Relaxed structures from a DFT study of P on Ge's site in Ge (Fd-3m)

They can include metastable forms and reference structures, such as a clean host or a free molecule. Learned potentials proposed many of the starting structures, and made any amorphous part.

A periodic cell (Ge53P, charge +1), relaxed in r2SCAN:
54
Lattice="8.5147 -8.5147 0 8.5147 0 8.5147 0 -8.5147 8.5147" pbc="T T T"
Ge 7.822 -6.4 2.109
Ge 4.968 -3.546 2.118
Ge 2.114 -0.695 2.111
Ge 9.199 -10.644 3.55
Ge 6.383 -7.825 3.548
Ge 3.549 -4.965 3.538
Ge 7.802 -9.224 4.973
Ge 4.97 -6.37 4.956
Ge 10.647 -6.383 4.973
Ge 2.142 -3.544 4.955
Ge 7.796 -3.548 4.956
Ge 4.966 -0.723 4.957
Ge 9.204 -13.484 6.386
Ge 6.384 -10.646 6.392
Ge 12.057 -10.637 6.389
Ge 3.548 -7.826 6.385
Ge 9.225 -7.803 6.39
Ge 6.394 -4.969 6.389
Ge 7.81 -12.052 7.799
Ge 4.979 -9.22 7.799
Ge 10.641 -9.221 7.798
Ge 2.121 -6.394 7.811
Ge 7.808 -6.387 7.798
Ge 13.472 -6.388 7.8
Ge 10.64 -3.556 7.8
Ge 4.968 -3.546 7.781
Ge 7.812 -0.702 7.812
P 9.226 -16.319 9.216
Ge 6.393 -13.486 9.2
Ge 3.545 -10.635 9.2
Ge 9.227 -10.637 9.225
Ge 6.393 -7.802 9.226
Ge 12.058 -7.805 9.226
Ge 9.223 -4.97 9.226
Ge 12.068 -13.478 9.251
Ge 14.896 -10.646 9.253
Ge 10.646 -12.048 10.636
Ge 7.806 -9.224 10.633
Ge 13.466 -9.225 10.638
Ge 4.982 -6.384 10.638
Ge 10.643 -6.385 10.633
Ge 7.802 -3.562 10.639
Ge 12.067 -16.297 12.065
Ge 9.25 -13.479 12.062
Ge 14.898 -13.479 12.075
Ge 6.388 -10.643 12.054
Ge 12.065 -10.645 12.073
Ge 9.225 -7.803 12.054
Ge 13.481 -12.062 13.481
Ge 10.641 -9.22 13.462
Ge 7.808 -6.389 13.463
Ge 14.904 -16.298 14.902
Ge 12.066 -13.477 14.907
Ge 9.247 -10.637 14.903

A periodic cell (Ge53P, charge -1), relaxed in r2SCAN with forces of up to 0.11 eV/Å left:
54
Lattice="8.5147 -8.5147 0 8.5147 0 8.5147 0 -8.5147 8.5147" pbc="T T T"
P 8.793 -8.239 1.226
Ge 7.761 -6.31 2.129
Ge 4.981 -3.533 2.143
Ge 2.198 -0.761 2.128
Ge 9.245 -10.669 3.538
Ge 6.365 -7.78 3.533
Ge 3.549 -4.963 3.564
Ge 7.831 -9.197 4.891
Ge 10.655 -6.371 4.947
Ge 4.932 -6.402 4.979
Ge 2.108 -3.587 4.987
Ge 7.803 -3.532 4.998
Ge 4.978 -0.71 4.998
Ge 6.42 -10.607 6.33
Ge 12.053 -10.663 6.387
Ge 9.23 -7.798 6.366
Ge 6.365 -4.974 6.384
Ge 9.242 -13.532 6.467
Ge 3.5 -7.785 6.459
Ge 5.002 -9.212 7.749
Ge 7.817 -12.023 7.751
Ge 10.647 -9.215 7.786
Ge 7.811 -6.38 7.784
Ge 13.497 -6.351 7.801
Ge 4.903 -3.611 7.802
Ge 10.676 -3.536 7.8
Ge 7.793 -0.728 7.83
Ge 1.871 -6.646 8.006
Ge 11.963 -13.578 9.206
Ge 6.392 -13.401 9.207
Ge 14.849 -10.697 9.195
Ge 3.624 -10.641 9.205
Ge 9.225 -10.629 9.221
Ge 6.395 -7.802 9.219
Ge 12.072 -7.79 9.21
Ge 9.237 -4.959 9.211
Ge 10.648 -12.059 10.624
Ge 7.815 -9.21 10.644
Ge 13.487 -9.225 10.613
Ge 4.965 -6.383 10.625
Ge 10.652 -6.378 10.634
Ge 7.802 -3.546 10.617
Ge 14.908 -13.484 12.048
Ge 12.065 -10.634 12.045
Ge 12.087 -16.324 12.071
Ge 9.22 -13.448 12.073
Ge 6.4 -10.626 12.084
Ge 9.236 -7.793 12.077
Ge 13.497 -12.048 13.45
Ge 10.673 -9.211 13.477
Ge 7.818 -6.36 13.481
Ge 14.924 -16.296 14.916
Ge 12.079 -13.466 14.882
Ge 9.252 -10.622 14.912

A periodic cell (Ge53P, net moment 1 μB), relaxed in r2SCAN with forces of up to 0.12 eV/Å left:
54
Lattice="8.5147 -8.5147 0 8.5147 0 8.5147 0 -8.5147 8.5147" pbc="T T T"
Ge 7.796 -6.363 2.09
Ge 4.959 -3.554 2.138
Ge 2.147 -0.722 2.089
Ge 9.224 -10.649 3.552
Ge 6.384 -7.803 3.551
Ge 3.54 -4.974 3.562
Ge 7.8 -9.229 4.959
Ge 4.951 -6.392 4.98
Ge 10.631 -6.396 4.967
Ge 2.121 -3.565 4.981
Ge 7.791 -3.548 4.979
Ge 4.963 -0.723 4.979
Ge 9.188 -13.505 6.417
Ge 12.051 -10.651 6.403
Ge 6.381 -10.645 6.388
Ge 3.522 -7.836 6.416
Ge 9.214 -7.815 6.396
Ge 6.378 -4.977 6.402
Ge 7.784 -12.062 7.806
Ge 4.962 -9.243 7.806
Ge 10.633 -9.23 7.809
Ge 7.797 -6.397 7.808
Ge 13.47 -6.385 7.803
Ge 4.953 -3.561 7.81
Ge 10.646 -3.564 7.802
Ge 7.832 -0.686 7.82
Ge 2.069 -6.442 7.85
Ge 6.359 -13.474 9.235
Ge 3.553 -10.671 9.233
Ge 9.212 -10.651 9.233
Ge 14.903 -10.643 9.249
Ge 6.375 -7.816 9.232
Ge 12.056 -7.809 9.23
Ge 9.22 -4.976 9.229
P 9.194 -16.35 9.282
Ge 12.036 -13.506 9.26
Ge 7.793 -9.234 10.643
Ge 13.472 -9.223 10.648
Ge 10.64 -6.39 10.643
Ge 7.806 -3.56 10.646
Ge 10.629 -12.063 10.654
Ge 4.964 -6.399 10.654
Ge 12.054 -16.331 12.074
Ge 9.213 -13.486 12.075
Ge 14.894 -13.486 12.072
Ge 6.377 -10.651 12.075
Ge 12.058 -10.649 12.072
Ge 9.216 -7.812 12.062
Ge 13.476 -12.068 13.48
Ge 10.634 -9.231 13.471
Ge 7.797 -6.395 13.47
Ge 14.9 -16.312 14.917
Ge 12.056 -13.492 14.898
Ge 9.236 -10.647 14.917

A periodic cell (Ge127P, net moment 1 μB), relaxed in r2SCAN:
128
Lattice="11.353 -11.353 0 11.353 0 11.353 0 -11.353 11.353" pbc="T T T"
Ge 10.645 -9.208 2.098
Ge 7.808 -6.381 2.127
Ge 4.971 -3.544 2.127
Ge 2.142 -0.71 2.097
Ge 12.059 -13.474 3.538
Ge 9.233 -10.646 3.538
Ge 6.39 -7.801 3.55
Ge 3.552 -4.963 3.55
Ge 10.647 -12.059 4.963
Ge 7.812 -9.218 4.959
Ge 13.479 -9.227 4.97
Ge 4.967 -6.385 4.968
Ge 10.639 -6.388 4.963
Ge 2.135 -3.541 4.959
Ge 7.806 -3.547 4.97
Ge 4.962 -0.714 4.962
Ge 12.059 -16.32 6.394
Ge 9.224 -13.48 6.385
Ge 14.9 -13.481 6.392
Ge 6.387 -10.646 6.394
Ge 12.061 -10.645 6.394
Ge 3.546 -7.806 6.394
Ge 9.224 -7.805 6.392
Ge 6.386 -4.967 6.392
Ge 10.637 -14.9 7.805
Ge 7.805 -12.068 7.806
Ge 13.481 -12.064 7.809
Ge 4.955 -9.224 7.816
Ge 10.642 -9.225 7.808
Ge 16.319 -9.221 7.801
Ge 2.127 -6.397 7.817
Ge 7.804 -6.385 7.807
Ge 13.484 -6.387 7.8
Ge 4.968 -3.549 7.807
Ge 10.645 -3.539 7.811
Ge 7.813 -0.709 7.81
Ge 12.039 -19.174 9.244
Ge 9.215 -16.319 9.227
Ge 14.898 -16.323 9.231
Ge 6.387 -13.491 9.227
Ge 12.057 -13.483 9.229
Ge 17.741 -13.48 9.23
Ge 3.532 -10.667 9.243
Ge 9.223 -10.648 9.23
Ge 14.9 -10.639 9.227
Ge 6.383 -7.807 9.231
Ge 12.066 -7.807 9.227
Ge 9.227 -4.966 9.229
Ge 10.633 -17.732 10.643
Ge 7.799 -14.906 10.646
Ge 13.479 -14.9 10.643
Ge 4.973 -12.072 10.642
Ge 10.64 -12.065 10.646
Ge 16.317 -12.061 10.64
Ge 7.803 -9.227 10.643
Ge 13.483 -9.223 10.643
Ge 19.15 -9.219 10.64
Ge 4.956 -6.396 10.646
Ge 10.644 -6.39 10.64
Ge 16.325 -6.382 10.64
Ge 13.487 -3.558 10.64
Ge 7.814 -3.54 10.64
Ge 10.669 -0.686 10.65
Ge 2.094 -9.259 10.673
P 12.048 -22.012 12.084
Ge 9.211 -19.151 12.057
Ge 14.883 -19.174 12.09
Ge 6.38 -16.325 12.075
Ge 12.057 -16.319 12.066
Ge 17.738 -16.32 12.077
Ge 3.555 -13.496 12.055
Ge 9.218 -13.486 12.066
Ge 14.897 -13.479 12.067
Ge 20.59 -13.47 12.08
Ge 6.386 -10.649 12.067
Ge 12.061 -10.644 12.067
Ge 17.734 -10.641 12.063
Ge 9.224 -7.81 12.067
Ge 14.905 -7.803 12.062
Ge 12.065 -4.974 12.064
Ge 13.476 -17.732 13.487
Ge 10.638 -14.902 13.483
Ge 16.314 -14.897 13.485
Ge 7.803 -12.067 13.484
Ge 13.478 -12.063 13.484
Ge 19.153 -12.057 13.48
Ge 4.973 -9.229 13.486
Ge 10.641 -9.229 13.483
Ge 16.321 -9.219 13.481
Ge 7.808 -6.391 13.485
Ge 13.488 -6.386 13.481
Ge 10.648 -3.554 13.481
Ge 14.894 -21.992 14.9
Ge 12.066 -19.163 14.903
Ge 17.74 -19.163 14.91
Ge 9.221 -16.323 14.907
Ge 14.896 -16.318 14.909
Ge 20.579 -16.323 14.907
Ge 6.382 -13.485 14.907
Ge 12.058 -13.485 14.907
Ge 17.737 -13.479 14.906
Ge 9.22 -10.647 14.908
Ge 14.901 -10.642 14.902
Ge 12.063 -7.805 14.901
Ge 16.317 -17.741 16.316
Ge 13.476 -14.902 16.322
Ge 19.159 -14.899 16.316
Ge 10.638 -12.068 16.32
Ge 16.318 -12.059 16.32
Ge 7.803 -9.23 16.322
Ge 13.483 -9.222 16.317
Ge 10.646 -6.389 16.32
Ge 17.733 -21.999 17.748
Ge 14.899 -19.16 17.741
Ge 20.574 -19.16 17.74
Ge 12.06 -16.325 17.749
Ge 17.737 -16.321 17.737
Ge 14.9 -13.484 17.739
Ge 12.06 -10.645 17.735
Ge 9.222 -13.484 17.751
Ge 13.48 -12.064 19.149
Ge 10.642 -9.226 19.15
Ge 19.156 -17.739 19.153
Ge 16.319 -14.903 19.153
Ge 20.582 -21.982 20.587
Ge 17.734 -19.155 20.575
Ge 14.903 -16.327 20.575
Ge 12.079 -13.478 20.587

A periodic cell (Ge127P, charge +1), relaxed in r2SCAN:
128
Lattice="11.353 -11.353 0 11.353 0 11.353 0 -11.353 11.353" pbc="T T T"
Ge 10.655 -9.235 2.116
Ge 7.81 -6.391 2.138
Ge 4.964 -3.545 2.138
Ge 2.118 -0.699 2.117
Ge 12.039 -13.478 3.545
Ge 9.228 -10.667 3.544
Ge 6.381 -7.809 3.544
Ge 3.541 -4.97 3.542
Ge 10.642 -12.066 4.983
Ge 7.811 -9.218 4.961
Ge 13.484 -9.222 4.983
Ge 4.968 -6.383 4.964
Ge 10.637 -6.393 4.963
Ge 2.135 -3.543 4.963
Ge 7.806 -3.55 4.963
Ge 4.962 -0.717 4.963
Ge 12.058 -16.321 6.386
Ge 9.217 -13.488 6.391
Ge 14.897 -13.479 6.389
Ge 6.386 -10.646 6.386
Ge 12.062 -10.643 6.394
Ge 3.547 -7.805 6.38
Ge 9.226 -7.808 6.39
Ge 6.386 -4.965 6.38
Ge 10.644 -14.901 7.808
Ge 7.807 -12.062 7.808
Ge 13.481 -12.064 7.811
Ge 4.963 -9.215 7.81
Ge 10.643 -9.225 7.811
Ge 16.317 -9.228 7.807
Ge 2.139 -6.391 7.811
Ge 7.804 -6.384 7.801
Ge 13.478 -6.39 7.808
Ge 4.969 -3.55 7.801
Ge 10.635 -3.543 7.811
Ge 7.811 -0.72 7.811
Ge 12.041 -19.159 9.226
Ge 9.217 -16.316 9.22
Ge 14.9 -16.314 9.225
Ge 6.39 -13.488 9.22
Ge 12.06 -13.481 9.226
Ge 17.733 -13.481 9.226
Ge 3.546 -10.664 9.227
Ge 9.225 -10.645 9.226
Ge 14.897 -10.643 9.226
Ge 6.391 -7.805 9.225
Ge 12.062 -7.807 9.227
Ge 9.224 -4.971 9.226
Ge 10.642 -17.726 10.642
Ge 7.808 -14.899 10.647
Ge 13.484 -14.896 10.644
Ge 4.981 -12.065 10.643
Ge 10.645 -12.062 10.644
Ge 16.314 -12.065 10.644
Ge 7.81 -9.223 10.644
Ge 13.479 -9.227 10.645
Ge 19.144 -9.223 10.643
Ge 4.961 -6.393 10.636
Ge 10.641 -6.391 10.644
Ge 16.316 -6.39 10.648
Ge 13.483 -3.561 10.643
Ge 7.812 -3.541 10.637
Ge 2.113 -9.239 10.656
Ge 10.659 -0.694 10.657
Ge 9.225 -19.158 12.04
Ge 3.546 -13.48 12.04
P 12.063 -21.996 12.069
Ge 14.896 -19.163 12.084
Ge 6.385 -16.32 12.058
Ge 12.065 -16.313 12.06
Ge 17.739 -16.319 12.063
Ge 9.227 -13.479 12.061
Ge 14.899 -13.48 12.066
Ge 20.582 -13.476 12.084
Ge 6.393 -10.642 12.061
Ge 12.061 -10.644 12.062
Ge 17.731 -10.645 12.061
Ge 9.225 -7.807 12.065
Ge 14.896 -7.808 12.063
Ge 12.06 -4.973 12.061
Ge 13.484 -17.727 13.484
Ge 10.648 -14.896 13.48
Ge 16.319 -14.901 13.48
Ge 7.812 -12.062 13.481
Ge 13.48 -12.06 13.48
Ge 19.145 -12.065 13.484
Ge 4.98 -9.224 13.484
Ge 10.645 -9.227 13.481
Ge 16.314 -9.227 13.482
Ge 7.806 -6.388 13.48
Ge 13.477 -6.392 13.481
Ge 10.641 -3.561 13.484
Ge 14.897 -21.973 14.898
Ge 12.085 -19.162 14.898
Ge 17.743 -19.153 14.905
Ge 9.231 -16.316 14.895
Ge 14.905 -16.315 14.905
Ge 20.57 -16.324 14.905
Ge 6.39 -13.477 14.897
Ge 12.065 -13.479 14.899
Ge 17.733 -13.487 14.905
Ge 9.226 -10.641 14.9
Ge 14.899 -10.646 14.901
Ge 12.058 -7.807 14.901
Ge 16.323 -17.737 16.322
Ge 13.479 -14.9 16.319
Ge 19.155 -14.904 16.323
Ge 10.644 -12.063 16.316
Ge 16.318 -12.063 16.321
Ge 7.806 -9.227 16.319
Ge 13.482 -9.225 16.317
Ge 10.643 -6.389 16.32
Ge 17.739 -21.993 17.74
Ge 14.907 -19.151 17.743
Ge 20.57 -19.154 17.736
Ge 12.065 -16.32 17.739
Ge 17.738 -16.32 17.742
Ge 9.225 -13.48 17.733
Ge 14.904 -13.488 17.736
Ge 12.063 -10.643 17.733
Ge 13.484 -12.064 19.147
Ge 10.642 -9.224 19.147
Ge 19.155 -17.741 19.16
Ge 16.319 -14.904 19.16
Ge 20.579 -21.975 20.58
Ge 17.73 -19.155 20.574
Ge 14.903 -16.327 20.574
Ge 12.083 -13.479 20.58

A periodic cell (Ge53P, charge +1), relaxed in HSE06:
54
Lattice="8.5147 -8.5147 0 8.5147 0 8.5147 0 -8.5147 8.5147" pbc="T T T"
Ge 7.822 -6.4 2.109
Ge 4.968 -3.546 2.118
Ge 2.114 -0.695 2.111
Ge 9.199 -10.644 3.55
Ge 6.383 -7.825 3.548
Ge 3.549 -4.965 3.538
Ge 7.802 -9.224 4.973
Ge 4.97 -6.37 4.956
Ge 10.647 -6.383 4.973
Ge 2.142 -3.544 4.955
Ge 7.796 -3.548 4.956
Ge 4.966 -0.723 4.957
Ge 9.204 -13.484 6.386
Ge 6.384 -10.646 6.392
Ge 12.057 -10.637 6.389
Ge 3.548 -7.826 6.385
Ge 9.225 -7.803 6.39
Ge 6.394 -4.969 6.389
Ge 7.81 -12.052 7.799
Ge 4.979 -9.22 7.799
Ge 10.641 -9.221 7.798
Ge 2.121 -6.394 7.811
Ge 7.808 -6.387 7.798
Ge 13.472 -6.388 7.8
Ge 10.64 -3.556 7.8
Ge 4.968 -3.546 7.781
Ge 7.812 -0.702 7.812
P 9.226 -16.319 9.216
Ge 6.393 -13.486 9.2
Ge 3.545 -10.635 9.2
Ge 9.227 -10.637 9.225
Ge 6.393 -7.802 9.226
Ge 12.058 -7.805 9.226
Ge 9.223 -4.97 9.226
Ge 12.068 -13.478 9.251
Ge 14.896 -10.646 9.253
Ge 10.646 -12.048 10.636
Ge 7.806 -9.224 10.633
Ge 13.466 -9.225 10.638
Ge 4.982 -6.384 10.638
Ge 10.643 -6.385 10.633
Ge 7.802 -3.562 10.639
Ge 12.067 -16.297 12.065
Ge 9.25 -13.479 12.062
Ge 14.898 -13.479 12.075
Ge 6.388 -10.643 12.054
Ge 12.065 -10.645 12.073
Ge 9.225 -7.803 12.054
Ge 13.481 -12.062 13.481
Ge 10.641 -9.22 13.462
Ge 7.808 -6.389 13.463
Ge 14.904 -16.298 14.902
Ge 12.066 -13.477 14.907
Ge 9.247 -10.637 14.903

A periodic cell (Ge53P, net moment 1 μB), relaxed in HSE06:
54
Lattice="8.5147 -8.5147 0 8.5147 0 8.5147 0 -8.5147 8.5147" pbc="T T T"
Ge 7.782 -6.355 2.075
Ge 4.959 -3.554 2.136
Ge 2.154 -0.736 2.074
Ge 9.23 -10.645 3.549
Ge 6.387 -7.797 3.547
Ge 3.543 -4.972 3.562
Ge 7.8 -9.228 4.955
Ge 4.95 -6.392 4.978
Ge 10.632 -6.396 4.959
Ge 2.122 -3.565 4.979
Ge 7.792 -3.548 4.978
Ge 4.964 -0.722 4.978
Ge 9.19 -13.502 6.418
Ge 12.051 -10.651 6.401
Ge 6.382 -10.644 6.386
Ge 3.525 -7.835 6.417
Ge 9.215 -7.814 6.393
Ge 6.378 -4.977 6.401
Ge 7.779 -12.064 7.808
Ge 4.961 -9.247 7.807
Ge 10.633 -9.23 7.809
Ge 7.798 -6.397 7.808
Ge 13.473 -6.382 7.806
Ge 4.953 -3.561 7.809
Ge 10.649 -3.56 7.805
Ge 7.833 -0.686 7.83
Ge 2.07 -6.442 7.853
Ge 6.353 -13.466 9.238
Ge 3.561 -10.677 9.236
Ge 9.21 -10.652 9.232
Ge 6.375 -7.818 9.231
Ge 12.056 -7.808 9.23
Ge 9.222 -4.975 9.229
P 9.197 -16.348 9.288
Ge 12.037 -13.504 9.262
Ge 14.901 -10.644 9.253
Ge 7.792 -9.235 10.646
Ge 13.474 -9.221 10.649
Ge 10.641 -6.389 10.644
Ge 7.809 -3.558 10.649
Ge 10.625 -12.064 10.655
Ge 4.962 -6.403 10.654
Ge 12.05 -16.339 12.068
Ge 9.204 -13.49 12.069
Ge 14.893 -13.486 12.072
Ge 6.374 -10.653 12.076
Ge 12.058 -10.649 12.072
Ge 9.217 -7.812 12.065
Ge 13.474 -12.069 13.483
Ge 10.635 -9.232 13.475
Ge 7.796 -6.395 13.475
Ge 14.902 -16.312 14.924
Ge 12.052 -13.495 14.901
Ge 9.234 -10.645 14.923

A periodic cell (Ge53P, charge -1), relaxed in HSE06:
54
Lattice="8.5147 -8.5147 0 8.5147 0 8.5147 0 -8.5147 8.5147" pbc="T T T"
P 8.788 -8.244 1.226
Ge 7.77 -6.311 2.114
Ge 4.979 -3.533 2.14
Ge 2.196 -0.752 2.115
Ge 9.255 -10.662 3.534
Ge 6.372 -7.77 3.527
Ge 3.551 -4.963 3.566
Ge 7.826 -9.201 4.889
Ge 10.653 -6.373 4.944
Ge 4.931 -6.408 4.979
Ge 2.104 -3.588 4.985
Ge 7.805 -3.532 4.999
Ge 4.977 -0.708 5.001
Ge 6.415 -10.612 6.337
Ge 12.05 -10.667 6.387
Ge 9.226 -7.801 6.367
Ge 6.362 -4.977 6.384
Ge 9.265 -13.542 6.479
Ge 3.489 -7.762 6.471
Ge 7.824 -12.033 7.745
Ge 4.993 -9.204 7.744
Ge 10.646 -9.219 7.787
Ge 7.807 -6.383 7.787
Ge 13.501 -6.355 7.801
Ge 4.908 -3.608 7.805
Ge 10.674 -3.533 7.798
Ge 7.794 -0.727 7.834
Ge 1.859 -6.658 8.026
Ge 11.956 -13.583 9.18
Ge 6.392 -13.401 9.207
Ge 14.853 -10.694 9.199
Ge 3.624 -10.639 9.204
Ge 9.227 -10.64 9.222
Ge 6.385 -7.801 9.223
Ge 12.069 -7.79 9.212
Ge 9.237 -4.96 9.212
Ge 10.659 -12.07 10.617
Ge 7.815 -9.212 10.64
Ge 13.489 -9.221 10.616
Ge 4.953 -6.369 10.617
Ge 10.65 -6.378 10.638
Ge 7.807 -3.544 10.619
Ge 14.909 -13.488 12.048
Ge 12.06 -10.633 12.046
Ge 12.089 -16.324 12.067
Ge 9.22 -13.448 12.069
Ge 6.398 -10.627 12.085
Ge 9.233 -7.796 12.082
Ge 13.494 -12.05 13.449
Ge 10.681 -9.202 13.485
Ge 7.828 -6.351 13.488
Ge 14.932 -16.296 14.916
Ge 12.077 -13.471 14.886
Ge 9.251 -10.615 14.912

A periodic cell (Ge53P, charge +1), relaxed in DD-RSH-CAM:
54
Lattice="8.5147 -8.5147 0 8.5147 0 8.5147 0 -8.5147 8.5147" pbc="T T T"
Ge 7.822 -6.4 2.109
Ge 4.968 -3.546 2.118
Ge 2.114 -0.695 2.111
Ge 9.199 -10.644 3.55
Ge 6.383 -7.825 3.548
Ge 3.549 -4.965 3.538
Ge 7.802 -9.224 4.973
Ge 4.97 -6.37 4.956
Ge 10.647 -6.383 4.973
Ge 2.142 -3.544 4.955
Ge 7.796 -3.548 4.956
Ge 4.966 -0.723 4.957
Ge 9.204 -13.484 6.386
Ge 6.384 -10.646 6.392
Ge 12.057 -10.637 6.389
Ge 3.548 -7.826 6.385
Ge 9.225 -7.803 6.39
Ge 6.394 -4.969 6.389
Ge 7.81 -12.052 7.799
Ge 4.979 -9.22 7.799
Ge 10.641 -9.221 7.798
Ge 2.121 -6.394 7.811
Ge 7.808 -6.387 7.798
Ge 13.472 -6.388 7.8
Ge 10.64 -3.556 7.8
Ge 4.968 -3.546 7.781
Ge 7.812 -0.702 7.812
P 9.226 -16.319 9.216
Ge 6.393 -13.486 9.2
Ge 3.545 -10.635 9.2
Ge 9.227 -10.637 9.225
Ge 6.393 -7.802 9.226
Ge 12.058 -7.805 9.226
Ge 9.223 -4.97 9.226
Ge 12.068 -13.478 9.251
Ge 14.896 -10.646 9.253
Ge 10.646 -12.048 10.636
Ge 7.806 -9.224 10.633
Ge 13.466 -9.225 10.638
Ge 4.982 -6.384 10.638
Ge 10.643 -6.385 10.633
Ge 7.802 -3.562 10.639
Ge 12.067 -16.297 12.065
Ge 9.25 -13.479 12.062
Ge 14.898 -13.479 12.075
Ge 6.388 -10.643 12.054
Ge 12.065 -10.645 12.073
Ge 9.225 -7.803 12.054
Ge 13.481 -12.062 13.481
Ge 10.641 -9.22 13.462
Ge 7.808 -6.389 13.463
Ge 14.904 -16.298 14.902
Ge 12.066 -13.477 14.907
Ge 9.247 -10.637 14.903

A periodic cell (Ge53P, net moment 1 μB), relaxed in DD-RSH-CAM:
54
Lattice="8.5147 -8.5147 0 8.5147 0 8.5147 0 -8.5147 8.5147" pbc="T T T"
Ge 7.785 -6.359 2.073
Ge 4.958 -3.554 2.136
Ge 2.15 -0.733 2.072
Ge 9.231 -10.644 3.548
Ge 6.388 -7.796 3.547
Ge 3.543 -4.972 3.564
Ge 7.8 -9.229 4.954
Ge 4.951 -6.394 4.979
Ge 10.631 -6.397 4.96
Ge 2.12 -3.565 4.98
Ge 7.792 -3.548 4.979
Ge 4.963 -0.721 4.979
Ge 9.191 -13.505 6.42
Ge 12.05 -10.651 6.402
Ge 6.382 -10.644 6.386
Ge 3.522 -7.835 6.419
Ge 9.214 -7.814 6.393
Ge 6.378 -4.977 6.401
Ge 7.781 -12.064 7.806
Ge 4.961 -9.246 7.806
Ge 10.632 -9.23 7.809
Ge 7.798 -6.397 7.808
Ge 13.473 -6.383 7.806
Ge 4.953 -3.561 7.81
Ge 10.648 -3.56 7.805
Ge 7.835 -0.684 7.832
Ge 2.067 -6.445 7.855
Ge 6.355 -13.467 9.237
Ge 3.56 -10.674 9.236
Ge 9.21 -10.652 9.232
Ge 6.374 -7.818 9.232
Ge 12.057 -7.809 9.23
Ge 9.221 -4.974 9.229
P 9.197 -16.347 9.288
Ge 12.036 -13.506 9.262
Ge 14.902 -10.643 9.251
Ge 7.792 -9.236 10.646
Ge 13.474 -9.221 10.649
Ge 10.642 -6.389 10.644
Ge 7.808 -3.557 10.648
Ge 10.626 -12.064 10.655
Ge 4.962 -6.402 10.654
Ge 12.05 -16.34 12.067
Ge 9.204 -13.49 12.069
Ge 14.894 -13.486 12.072
Ge 6.375 -10.653 12.077
Ge 12.059 -10.649 12.072
Ge 9.217 -7.812 12.064
Ge 13.475 -12.069 13.483
Ge 10.635 -9.232 13.473
Ge 7.797 -6.395 13.473
Ge 14.905 -16.313 14.924
Ge 12.053 -13.494 14.901
Ge 9.234 -10.642 14.924

A periodic cell (Ge53P, charge -1), relaxed in DD-RSH-CAM:
54
Lattice="8.5147 -8.5147 0 8.5147 0 8.5147 0 -8.5147 8.5147" pbc="T T T"
P 8.788 -8.244 1.23
Ge 7.772 -6.307 2.107
Ge 4.979 -3.534 2.141
Ge 2.2 -0.75 2.108
Ge 9.26 -10.662 3.531
Ge 6.372 -7.765 3.524
Ge 3.55 -4.963 3.568
Ge 7.829 -9.199 4.882
Ge 10.653 -6.374 4.944
Ge 4.927 -6.41 4.982
Ge 2.101 -3.592 4.989
Ge 7.806 -3.531 5.001
Ge 4.977 -0.707 5.003
Ge 6.418 -10.609 6.333
Ge 12.05 -10.668 6.387
Ge 9.226 -7.802 6.366
Ge 6.361 -4.977 6.384
Ge 9.27 -13.55 6.489
Ge 3.481 -7.756 6.481
Ge 7.826 -12.031 7.742
Ge 4.995 -9.201 7.74
Ge 10.646 -9.218 7.787
Ge 7.808 -6.382 7.786
Ge 13.502 -6.355 7.801
Ge 4.901 -3.614 7.806
Ge 10.674 -3.532 7.798
Ge 7.799 -0.722 7.835
Ge 1.84 -6.677 8.042
Ge 11.945 -13.594 9.175
Ge 6.393 -13.396 9.204
Ge 14.852 -10.694 9.193
Ge 3.629 -10.638 9.201
Ge 9.228 -10.64 9.223
Ge 6.385 -7.8 9.223
Ge 12.07 -7.79 9.212
Ge 9.237 -4.96 9.212
Ge 10.661 -12.072 10.615
Ge 7.815 -9.212 10.64
Ge 13.492 -9.22 10.614
Ge 4.951 -6.368 10.615
Ge 10.65 -6.378 10.638
Ge 7.807 -3.541 10.618
Ge 14.91 -13.488 12.047
Ge 12.062 -10.632 12.045
Ge 12.09 -16.325 12.067
Ge 9.219 -13.446 12.069
Ge 6.397 -10.627 12.087
Ge 9.234 -7.796 12.083
Ge 13.494 -12.05 13.448
Ge 10.683 -9.2 13.486
Ge 7.83 -6.349 13.49
Ge 14.936 -16.296 14.917
Ge 12.077 -13.471 14.886
Ge 9.252 -10.611 14.913
